Relaxed structures: La2AgSi

In La2AgSi, every La atom was replaced by Ca or Y. Each began in the structure of La2AgSi, and the atoms and the lattice relaxed within its symmetry.

La2AgSi (Fm-3m), relaxed in LDA (Quantum ESPRESSO):
{"group": "Fm-3m", "cell": {"a": 7.34}, "sites": [["Ag", "4a", 0, 0, 0], ["La", "8c", 0.25, 0.25, 0.25], ["Si", "4b", 0, 0, 0.5]]}

La2AgSi (Fm-3m), relaxed in MS-PBEl (VASP):
{"group": "Fm-3m", "cell": {"a": 7.509}, "sites": [["Ag", "4a", 0, 0, 0], ["La", "8c", 0.25, 0.25, 0.25], ["Si", "4b", 0, 0, 0.5]]}

La2AgSi (Fm-3m), relaxed in WC (SIESTA):
{"group": "Fm-3m", "cell": {"a": 7.435}, "sites": [["Ag", "4a", 0, 0, 0], ["La", "8c", 0.25, 0.25, 0.25], ["Si", "4b", 0, 0, 0.5]]}

Ca2AgSi (Fm-3m), relaxed in PBEsol (VASP):
{"group": "Fm-3m", "cell": {"a": 7.159}, "sites": [["Ag", "4a", 0, 0, 0], ["Ca", "8c", 0.25, 0.25, 0.25], ["Si", "4b", 0, 0, 0.5]]}

Ca2AgSi (Fm-3m), relaxed in LDA (Quantum ESPRESSO):
{"group": "Fm-3m", "cell": {"a": 7.046}, "sites": [["Ag", "4a", 0, 0, 0], ["Ca", "8c", 0.25, 0.25, 0.25], ["Si", "4b", 0, 0, 0.5]]}

Ca2AgSi (Fm-3m), relaxed in MS-PBEl (VASP):
{"group": "Fm-3m", "cell": {"a": 7.324}, "sites": [["Ag", "4a", 0, 0, 0], ["Ca", "8c", 0.25, 0.25, 0.25], ["Si", "4b", 0, 0, 0.5]]}

Ca2AgSi (Fm-3m), relaxed in WC (SIESTA):
{"group": "Fm-3m", "cell": {"a": 7.176}, "sites": [["Ag", "4a", 0, 0, 0], ["Ca", "8c", 0.25, 0.25, 0.25], ["Si", "4b", 0, 0, 0.5]]}

Y2AgSi (Fm-3m), relaxed in PBEsol (VASP):
{"group": "Fm-3m", "cell": {"a": 7.041}, "sites": [["Ag", "4a", 0, 0, 0], ["Si", "4b", 0, 0, 0.5], ["Y", "8c", 0.25, 0.25, 0.25]]}

Y2AgSi (Fm-3m), relaxed in LDA (Quantum ESPRESSO):
{"group": "Fm-3m", "cell": {"a": 6.974}, "sites": [["Ag", "4a", 0, 0, 0], ["Si", "4b", 0, 0, 0.5], ["Y", "8c", 0.25, 0.25, 0.25]]}

Y2AgSi (Fm-3m), relaxed in MS-PBEl (VASP):
{"group": "Fm-3m", "cell": {"a": 7.148}, "sites": [["Ag", "4a", 0, 0, 0], ["Si", "4b", 0, 0, 0.5], ["Y", "8c", 0.25, 0.25, 0.25]]}

Y2AgSi (Fm-3m), relaxed in rSCAN (GPAW):
{"group": "Fm-3m", "cell": {"a": 7.114}, "sites": [["Ag", "4a", 0, 0, 0], ["Si", "4b", 0, 0, 0.5], ["Y", "8c", 0.25, 0.25, 0.25]]}

Y2AgSi (Fm-3m), relaxed in HSE06 (VASP):
{"group": "Fm-3m", "cell": {"a": 7.11}, "sites": [["Ag", "4a", 0, 0, 0], ["Si", "4b", 0, 0, 0.5], ["Y", "8c", 0.25, 0.25, 0.25]]}

Y2AgSi (Fm-3m), relaxed in WC (SIESTA):
{"group": "Fm-3m", "cell": {"a": 7.049}, "sites": [["Ag", "4a", 0, 0, 0], ["Si", "4b", 0, 0, 0.5], ["Y", "8c", 0.25, 0.25, 0.25]]}

Y2AgSi (Fm-3m), held on the lattice of La2AgSi, relaxed in r2SCAN (VASP):
{"group": "Fm-3m", "cell": {"a": 7.524}, "sites": [["Ag", "4a", 0, 0, 0], ["Si", "4b", 0, 0, 0.5], ["Y", "8c", 0.25, 0.25, 0.25]]}

Y2AgSi (Fm-3m), held on the lattice of La2AgSi, relaxed in PBEsol (VASP):
{"group": "Fm-3m", "cell": {"a": 7.402}, "sites": [["Ag", "4a", 0, 0, 0], ["Si", "4b", 0, 0, 0.5], ["Y", "8c", 0.25, 0.25, 0.25]]}

Y2AgSi (Fm-3m), held on the lattice of La2AgSi, relaxed in LDA (Quantum ESPRESSO):
{"group": "Fm-3m", "cell": {"a": 7.341}, "sites": [["Ag", "4a", 0, 0, 0], ["Si", "4b", 0, 0, 0.5], ["Y", "8c", 0.25, 0.25, 0.25]]}

Y2AgSi (Fm-3m), held on the lattice of La2AgSi, relaxed in MS-PBEl (VASP):
{"group": "Fm-3m", "cell": {"a": 7.509}, "sites": [["Ag", "4a", 0, 0, 0], ["Si", "4b", 0, 0, 0.5], ["Y", "8c", 0.25, 0.25, 0.25]]}

Y2AgSi (Fm-3m), held on the lattice of La2AgSi, relaxed in WC (SIESTA):
{"group": "Fm-3m", "cell": {"a": 7.435}, "sites": [["Ag", "4a", 0, 0, 0], ["Si", "4b", 0, 0, 0.5], ["Y", "8c", 0.25, 0.25, 0.25]]}
